Monoclinic RbK2Ag3C6 from first principles

This crystal was modelled from KAgC2 (P4/mmm) by replacing 33.3% of the K by Rb in an ordered pattern.

Structure relaxed by r2SCAN in the program VASP. Also run on that structure: the hybrid HSE06 (Quantum ESPRESSO). Relaxed separately: PBEsol (GPAW).

Computing times, on virtual CPUs of a shared Intel Xeon server
Method | k-points | One run
r2SCAN (VASP) | 5×5×3 | not given
r2SCAN (GPAW) | 5×5×3 | 3.6 min on 8 CPUs
PBEsol (GPAW) | 5×5×3 | 4.2 min on 2 CPUs
mBJ (VASP) | 5×5×3 | not given
TM (VASP) | 5×5×3 | not given
HSE06 (Quantum ESPRESSO) | 3×3×2 | not given
N12-SX (VASP) | 3×3×2 | not given
One run is the wall time to compute the 12-atom cell from scratch, at fixed geometry with those k-points, plus any analysis of its bands, orbitals and charges, which differs between methods.

The HSE06 k-mesh misses a band edge, which was reached by a step of 0.25 eV along the r2SCAN bands. The formation energy's elemental references include diamond-cubic C.

data_RbK2Ag3C6
_symmetry_space_group_name_H-M 'C2/m'
_symmetry_Int_Tables_number 12
_cell_length_a 12.214
_cell_length_b 6.15
_cell_length_c 8.106
_cell_angle_alpha 90
_cell_angle_beta 100.76
_cell_angle_gamma 90
loop_
_atom_site_label
_atom_site_fract_x
_atom_site_fract_y
_atom_site_fract_z
C1 0.2105 0 0.3036
C2 0.1313 0 0.3801
C3 0.4617 0 0.0409
Rb1 0 0 0
K1 0.6664 0 0.3317
Ag1 0.3369 0 0.1738
Ag2 0 0 0.5

Rb has 8 C at 3.14 to 3.21 Å; K has 8 C at 3.06 to 3.14 Å.

Property | r2SCAN | HSE06 | PBEsol
Band gap (eV) | 2.63 | 3.41 | 2.31
Formation energy (eV/atom) | 0.260 | n/a | 0.434
Volume per atom (Å³) | 24.92 | n/a | 24.13
Bulk modulus (GPa) | 31 | n/a | 32
Harmonic-mean electron mass (m_e) | 0.593 | n/a | 0.583
Harmonic-mean hole mass (m_e) | 1.01 | n/a | 0.98

In r2SCAN the gap is indirect; the valence edge is mainly C p and Ag d; the conduction edge is mainly Ag p and C p. mBJ in the program VASP disagrees on the harmonic-mean hole mass, giving 1.68 m_e.

At 0 K, PBEsol finds no imaginary vibration at the zone centre. In r2SCAN it is unstable against its elements.